Computed properties of LiMgTlF4 (I4mm)

This crystal was derived from KMgTlF4 (I4mm) by replacing K by Li.

How was it computed?
We optimised the atoms and lattice with plane-wave r2SCAN in our DFT code, keeping the symmetry. We then ran the hybrid HSE06 (our DFT code) on the result. For comparison we relaxed it with PBEsol (our DFT code).

Computing times, on virtual CPUs of a shared AMD EPYC server
Method | k-points | One run
r2SCAN (our DFT code) | 6×6×6 | 22 s on 1 CPU
PBEsol (our DFT code) | 6×6×6 | 16 s on 1 CPU
mBEEF (VASP) | 6×6×6 | not given
rSCAN (GPAW) | 6×6×6 | not given
B3PW91 (VASP) | 4×4×4 | not given
HSE06 (our DFT code) | 4×4×4 | 35 s on 1 CPU
RPA@r2SCAN (VASP) | n/a | not given
HSE06+BSE (VASP) | 7×7×7 | not given
One run is the wall time to compute the 7-atom cell from scratch, at fixed geometry with those k-points, plus any analysis of its bands, orbitals and charges, which differs between methods. The time of a method with +BSE in its name includes its semilocal bands and screening, but not the run whose gap it borrows. The RPA's time for a cell covers about twenty starts of its program, on the primitive cell and several k-meshes, which count as one run.

An atom moved by 1.0 Å as the cell relaxed, so its bonds may not be those that it was built with. A machine-learned potential finds that this structure, once disturbed, distorts and gains at least 65 meV per atom. Spin-orbit coupling is left out of the properties listed below, though the crystal holds Tl.

Where are the atoms?
The crystal is tetragonal (I4mm). Its primitive cell in POSCAR format:
LiMgTlF4
1.0
0 -3.9023 0
-3.9023 0 0
1.9512 -1.9512 -7.0369
F Mg Li Tl
4 1 1 1
Direct
0.4924 0.5076 0.0152
0.7709 0.2291 0.4582
0.6219 0.8781 0.7561
0.1219 0.3781 0.7561
0.6326 0.3674 0.7349
0.0694 0.9306 0.8613
0.3195 0.6805 0.361

What does the calculation predict?
Property | Method and value
Band gap (eV) | r2SCAN gives 4.10, HSE06 gives 4.79, PBEsol gives 3.62
Formation energy (eV/atom) | r2SCAN gives −2.947, PBEsol gives −2.710
Volume per atom (Å³) | r2SCAN gives 15.31, PBEsol gives 15.27
Mean static permittivity | r2SCAN gives 15.8, PBEsol gives 17.7

In r2SCAN the gap is direct; the valence edge is mainly F p and Tl s; the conduction edge is mainly Tl p. Excitons were added by the Bethe-Salpeter equation (HSE06+BSE, in VASP), on PBEsol bands moved rigidly to the gap of HSE06. In tests, such excitons' binding energies lay up to 35% above those of published calculations. The ions are held still. In a polar crystal their screening weakens the real binding, at times severalfold if it is well under 1 eV. The equation's k-mesh and limited bands can put its refractive index 5% off, or 10% near the absorption edge. HSE06's gap is often 1 to 3 eV too narrow in a wide-gap crystal, and about 1 eV in a thin film, which puts the excitons too low by as much, and an index up to 15% too high. In HSE06+BSE, the lowest direct exciton's binding energy is 1.07 eV, the lowest bright exciton's energy is 3.72 eV and the mean refractive index at 589 nm is 1.82. The binding energy counts from the smallest direct gap, and that exciton is bright.

What is known of its stability?
At 0 K, r2SCAN finds no imaginary vibration at the zone centre, though PBEsol finds almost no stiffness against one strain. The RPA's numerical error is about 5 meV per atom in a crystal with a clear gap and 15 in one without, or at times three times that, so it doesn't resolve smaller differences. In RPA@r2SCAN (VASP), at the r2SCAN geometry, this crystal's formation energy from the elements is −2.915 eV/atom.